Relaxed structures: HfMo2Ga2

The outermost plane of Ga on both faces of a (100) film of HfMo2Ga2 was replaced by Al, In or Sn. The film has 15 atoms in its cell. They relaxed, at the in-plane lattice that an earlier step gave it.

A (100) film of HfMo2Ga2, about 10 Å thick (on the ordered crystal's own axes), relaxed in PBEsol:
15
Lattice="6.85 0 0 0 3.3847 0 0 0 22.2253" pbc="T T F"
Ga 2.737 0 6.657
Mo 4.797 1.692 6.795
Hf 0.003 0 7.621
Ga 4.299 0 8.616
Mo 2.274 1.692 8.876
Mo 5.689 1.692 9.961
Ga 0.856 0 10.214
Hf 3.425 0 11.113
Ga 5.994 0 12.011
Mo 1.161 1.692 12.265
Mo 4.576 1.692 13.349
Ga 2.551 0 13.609
Hf 6.847 0 14.605
Mo 2.053 1.692 15.431
Ga 4.113 0 15.569

A (100) film of HfMo2Ga2, about 10 Å thick (on the ordered crystal's own axes), relaxed in r2SCAN:
15
Lattice="6.85 0 0 0 3.3847 0 0 0 22.2253" pbc="T T F"
Ga 2.718 0 6.642
Mo 4.77 1.692 6.74
Hf 6.838 0 7.593
Ga 4.29 0 8.589
Mo 2.265 1.692 8.861
Mo 5.682 1.692 9.948
Ga 0.849 0 10.211
Hf 3.425 0 11.113
Ga 6.001 0 12.015
Mo 1.168 1.692 12.277
Mo 4.585 1.692 13.364
Ga 2.56 0 13.637
Hf 0.012 0 14.632
Mo 2.08 1.692 15.486
Ga 4.132 0 15.583

A (100) film of HfMo2Ga2, about 10 Å thick (on the ordered crystal's own axes), with Al for the outermost Ga, relaxed in PBEsol:
15
Lattice="6.85 0 0 0 3.3847 0 0 0 21.9137" pbc="T T F"
Al 2.785 0 6.465
Mo 4.836 1.692 6.634
Hf 0.005 0 7.478
Ga 4.289 0 8.452
Mo 2.255 1.692 8.672
Mo 5.67 1.692 9.817
Ga 0.857 0 10.056
Hf 3.425 0 10.957
Ga 5.993 0 11.858
Mo 1.18 1.692 12.097
Mo 4.595 1.692 13.241
Ga 2.561 0 13.461
Hf 6.845 0 14.435
Mo 2.014 1.692 15.28
Al 4.065 0 15.448

A (100) film of HfMo2Ga2, about 10 Å thick (on the ordered crystal's own axes), with Al for the outermost Ga, relaxed in r2SCAN:
15
Lattice="6.85 0 0 0 3.3847 0 0 0 21.9137" pbc="T T F"
Al 2.762 0 6.465
Mo 4.801 1.692 6.574
Hf 6.829 0 7.452
Ga 4.281 0 8.427
Mo 2.249 1.692 8.668
Mo 5.668 1.692 9.799
Ga 0.85 0 10.054
Hf 3.425 0 10.957
Ga 6 0 11.86
Mo 1.182 1.692 12.114
Mo 4.601 1.692 13.246
Ga 2.569 0 13.487
Hf 0.021 0 14.461
Mo 2.049 1.692 15.34
Al 4.088 0 15.449

A (100) film of HfMo2Ga2, about 10 Å thick (on the ordered crystal's own axes), with In for the outermost Ga, relaxed in PBEsol:
15
Lattice="6.85 0 0 0 3.3847 0 0 0 21.9137" pbc="T T F"
In 2.716 0 6.133
Mo 4.959 1.692 6.636
Hf 0.04 0 7.516
Ga 4.268 0 8.408
Mo 2.282 1.692 8.775
Mo 5.693 1.692 9.774
Ga 0.865 0 10.091
Hf 3.425 0 10.957
Ga 5.985 0 11.823
Mo 1.157 1.692 12.14
Mo 4.568 1.692 13.138
Ga 2.582 0 13.506
Hf 6.81 0 14.398
Mo 1.891 1.692 15.277
In 4.134 0 15.781

A (100) film of HfMo2Ga2, about 10 Å thick (on the ordered crystal's own axes), with In for the outermost Ga, relaxed in r2SCAN:
15
Lattice="6.85 0 0 0 3.3847 0 0 0 21.9137" pbc="T T F"
In 2.685 0 6.099
Mo 4.929 1.692 6.579
Hf 0.016 0 7.495
Ga 4.254 0 8.378
Mo 2.274 1.692 8.759
Mo 5.684 1.692 9.763
Ga 0.859 0 10.086
Hf 3.425 0 10.957
Ga 5.991 0 11.828
Mo 1.166 1.692 12.151
Mo 4.576 1.692 13.155
Ga 2.596 0 13.536
Hf 6.834 0 14.418
Mo 1.921 1.692 15.335
In 4.165 0 15.814

A (100) film of HfMo2Ga2, about 10 Å thick (on the ordered crystal's own axes), with Sn for the outermost Ga, relaxed in PBEsol:
15
Lattice="6.85 0 0 0 3.3847 0 0 0 21.9137" pbc="T T F"
Sn 2.623 0 6.209
Mo 4.859 1.692 6.62
Hf 6.844 0 7.496
Ga 4.267 0 8.423
Mo 2.291 1.692 8.772
Mo 5.694 1.692 9.778
Ga 0.859 0 10.079
Hf 3.425 0 10.957
Ga 5.991 0 11.835
Mo 1.156 1.692 12.136
Mo 4.559 1.692 13.141
Ga 2.583 0 13.491
Hf 0.006 0 14.418
Mo 1.991 1.692 15.293
Sn 4.227 0 15.705

A (100) film of HfMo2Ga2, about 10 Å thick (on the ordered crystal's own axes), with Sn for the outermost Ga, relaxed in r2SCAN:
15
Lattice="6.85 0 0 0 3.3847 0 0 0 21.9137" pbc="T T F"
Sn 2.596 0 6.176
Mo 4.839 1.692 6.563
Hf 6.831 0 7.476
Ga 4.255 0 8.39
Mo 2.28 1.692 8.756
Mo 5.685 1.692 9.767
Ga 0.853 0 10.076
Hf 3.425 0 10.957
Ga 5.997 0 11.837
Mo 1.165 1.692 12.147
Mo 4.57 1.692 13.158
Ga 2.594 0 13.524
Hf 0.019 0 14.437
Mo 2.011 1.692 15.351
Sn 4.254 0 15.737
